Relaxed structures: Mg2Cd2HgTe5

In Mg2Cd2HgTe5, a fraction x of the Te atoms was replaced by Se. Every composition used one cell of 10 atoms with 5 of these sites, and the atoms and the lattice relaxed.

Mg2Cd2HgTe5 (C2), relaxed in r2SCAN+D3(BJ)-ATM:
{"group": "C2", "cell": {"a": 14.48, "b": 6.491, "c": 10.249, "beta": 134.79}, "sites": [["Cd", "4c", 0.1996, 0.1005, 0.1005], ["Hg", "2b", 0, 0.1003, 0.5], ["Mg", "4c", 0.1007, 0.5985, 0.3005], ["Te", "2a", 0, 0.3575, 0], ["Te", "4c", 0.098, 0.8462, 0.8002], ["Te", "4c", 0.2018, 0.3508, 0.5978]]}

Mg2Cd2HgTe3Se2 (C2), relaxed in PBEsol:
{"group": "C2", "cell": {"a": 14.066, "b": 6.295, "c": 9.944, "beta": 134.79}, "sites": [["Cd", "4c", 0.2021, 0.0981, 0.0925], ["Hg", "2b", 0, 0.0776, 0.5], ["Mg", "4c", 0.0878, 0.6157, 0.2949], ["Se", "4c", 0.1037, 0.8462, 0.8045], ["Te", "2a", 0, 0.3555, 0], ["Te", "4c", 0.1998, 0.3485, 0.5988]]}

Mg2Cd2HgTe2Se3 (P1), relaxed in PBEsol:
10
Lattice="6.9609 -3.1088 -0.0095 6.9583 3.1031 -0.0112 -6.9699 0.001 6.9317" pbc="T T T"
Te 6.945 -0.877 0
Mg 9.149 0.59 0.826
Se 4.168 2.155 1.383
Cd -0.724 0.533 2.11
Se 1.373 -0.97 2.721
Hg 3.466 0.536 3.427
Se 5.561 -0.974 4.103
Cd 7.577 0.614 4.732
Te 2.804 2.191 5.562
Mg -2.092 0.838 6.222

Mg2Cd2HgTe2Se3 (P1), relaxed in r2SCAN+D3(BJ)-ATM:
10
Lattice="6.9768 -3.1119 -0.0059 6.979 3.1168 -0.0071 -6.9844 -0.0039 6.9355" pbc="T T T"
Te 6.967 -0.857 0.009
Mg 9.177 0.597 0.824
Se 4.175 2.17 1.369
Cd -0.723 0.53 2.113
Se 1.385 -0.984 2.711
Hg 3.474 0.546 3.435
Se 5.572 -0.984 4.127
Cd 7.593 0.622 4.742
Te 2.823 2.205 5.581
Mg -2.093 0.834 6.233

Mg2Cd2HgTeSe4 (C2), relaxed in PBEsol:
{"group": "C2", "cell": {"a": 13.631, "b": 6.123, "c": 9.659, "beta": 134.68}, "sites": [["Cd", "4c", 0.2042, 0.0858, 0.1013], ["Hg", "2b", 0, 0.0971, 0.5], ["Mg", "4c", 0.1073, 0.6158, 0.3186], ["Se", "4c", 0.0979, 0.8422, 0.7975], ["Se", "4c", 0.199, 0.3515, 0.595], ["Te", "2a", 0, 0.3623, 0]]}

Mg2Cd2HgSe5 (C2), relaxed in PBEsol:
{"group": "C2", "cell": {"a": 13.435, "b": 6.032, "c": 9.515, "beta": 134.65}, "sites": [["Cd", "4c", 0.1989, 0.1005, 0.1007], ["Hg", "2b", 0, 0.1006, 0.5], ["Mg", "4c", 0.1009, 0.5981, 0.3004], ["Se", "2a", 0, 0.3614, 0], ["Se", "4c", 0.0975, 0.8436, 0.8012], ["Se", "4c", 0.2031, 0.3519, 0.5968]]}

Mg2Cd2HgSe5 (C2), relaxed in r2SCAN+D3(BJ)-ATM:
{"group": "C2", "cell": {"a": 13.465, "b": 6.042, "c": 9.532, "beta": 134.74}, "sites": [["Cd", "4c", 0.1985, 0.1005, 0.1007], ["Hg", "2b", 0, 0.1015, 0.5], ["Mg", "4c", 0.1013, 0.5981, 0.3006], ["Se", "2a", 0, 0.3647, 0], ["Se", "4c", 0.0964, 0.8413, 0.8007], ["Se", "4c", 0.2036, 0.352, 0.5953]]}
